Monoclinic VHg from first principles

VHg was built from VAu (P21/m) by replacing Au by Hg.

Structure relaxed by PBEsol in the program VASP. Also run on that structure: the hybrid HSE06 (VASP) and r2SCAN (Quantum ESPRESSO). Relaxed separately: the machine-learned potential MACE-MPA-0.

Computing times, on virtual CPUs of a shared AMD EPYC server
Method | k-points | One run
PBEsol (VASP) | 13×13×5 | not given
r2SCAN (Quantum ESPRESSO) | 13×13×5 | 8.5 min on 12 CPUs
mBEEF (VASP) | 13×13×5 | not given
HSE06 (VASP) | 12×12×4 | not given
MACE-MPA-0 | n/a | under 1 s on 1 CPU
PBEsol+DMFT (w2dynamics) | 12×12×4 | not given
One run is the wall time to compute the 4-atom cell from scratch, at fixed geometry with those k-points, plus any analysis of its bands, orbitals and charges, which differs between methods. HSE06 (VASP) takes its exact exchange from every second k-point along each axis. DMFT's k-points and times are for primitive cells, which can have fewer atoms, and one run covers its bands and all the iterations of its loop.

A machine-learned potential finds that this structure, once disturbed, distorts and gains at least 13 meV per atom. The Fermi velocity is from interpolated bands, which at times puts it 10 to 20% too low. HSE06 tends to make a metal's bands too wide and its moments too large, so a GGA is often nearer to measurement. The density of states is a broadened average over interpolated bands, and can be 20% or more from the value at the Fermi level itself.

{"space_group": "P21/m (No. 11)", "abc_angstrom": [2.891, 2.852, 8.351], "angles": [90, 90.88, 90], "sites": [["V", "2e", 0.1641, 0.25, 0.0975], ["Hg", "2e", 0.3066, 0.25, 0.6516]]}

At 0 K, MACE-MPA-0 finds almost no stiffness against one strain. In PBEsol it is unstable against its elements.

Property | PBEsol | HSE06 | MACE-MPA-0 | r2SCAN
Formation energy (eV/atom) | 0.244 | n/a | 0.241 | n/a
Volume per atom (Å³) | 17.21 | n/a | 17.98 | n/a
Density of states at E_F (states/eV per atom) | 1.04 | 0.47 | n/a | 0.88
Mean Fermi velocity (10⁵ m/s) | 2.8 | 6.2 | n/a | 3.2

It has no band gap in PBEsol, and the states at the Fermi level are mainly V d. It has none in HSE06 either. Dynamical mean-field theory (PBEsol+DMFT in w2dynamics; U = 4.9 eV and J = 0.64 eV on V d) describes the paramagnet at 600 K. Such results depend on U and J. The paramagnet is a Fermi liquid. It has a mass enhancement of 1.5 and no large unscreened d moment.